Tetragonal YCuZnAl2 from first principles

The starting structure is a calculated one from the Open Quantum Materials Database.

We optimised the atoms and lattice with plane-wave r2SCAN, keeping the symmetry. For comparison we relaxed it with the hybrid HSE06.

Computing times, on virtual CPUs of a shared AMD EPYC server
Method | k-points | One run
r2SCAN | 10×10×10 | 49 s on 1 CPU
r2SCAN+SOC | 10×10×10 | 1.7 min on 1 CPU
HSE06 | 8×8×8 | 89 s on 4 CPUs
One run is the wall time to compute the 5-atom cell from scratch, at fixed geometry with those k-points, plus any analysis of its bands, orbitals and charges, which differs between methods.

The plasma energy is the unscreened one, from the bands' slopes on the Fermi surface, which was sampled on a fine grid of its own, and not on the k-mesh. It is not the plasmon's energy, which is shifted by transitions between bands. Among metals that have been measured, Drude fits to optical data mostly come within 10% of such values for simple and noble metals. They are up to about 40% lower for transition metals and their compounds, and lower still for strongly correlated ones. The mean over directions is a root mean square. The resistivity is only the part that phonons cause in a perfect, ordered crystal, by the Boltzmann equation with harmonic phonons and no thermal expansion. In tests, half of 74 compounds measured 1.1 to 2 times r2SCAN's value, or 1.2 to 2.1 times PBEsol's, in part from their defects. A quarter measured more, carbides often several times as much, and a few about a third less than was computed. The mean over directions is the inverse of the mean conductivity, and is near a polycrystal's value. HSE06 tends to make a metal's bands too wide and its moments too large, so a GGA is often nearer to measurement.

The crystal is tetragonal (I4mm). Its primitive cell in POSCAR format:
YCuZnAl2
1.0
0 -4.0661 0
-4.0661 0 0
2.0331 -2.0331 -5.3236
Al Cu Zn Y
2 1 1 1
Direct
0.7553 0.7447 0.4893
0.2553 0.2447 0.4893
0.3834 0.6166 0.2332
0.6058 0.3942 0.7884
0.0011 0.9989 0.9979

Formation energy (eV/atom): r2SCAN gives −0.491, HSE06 gives −0.462
Volume per atom (Å³): r2SCAN gives 17.60, HSE06 gives 17.93
Resistivity from phonons at 300 K (mean over directions), in μΩ cm: r2SCAN gives 9.5
Drude plasma energy (mean over directions), in eV: r2SCAN gives 5.89

It has no band gap in r2SCAN. It has none in HSE06 either.

At 0 K, r2SCAN finds no imaginary vibration in a supercell of 320 atoms.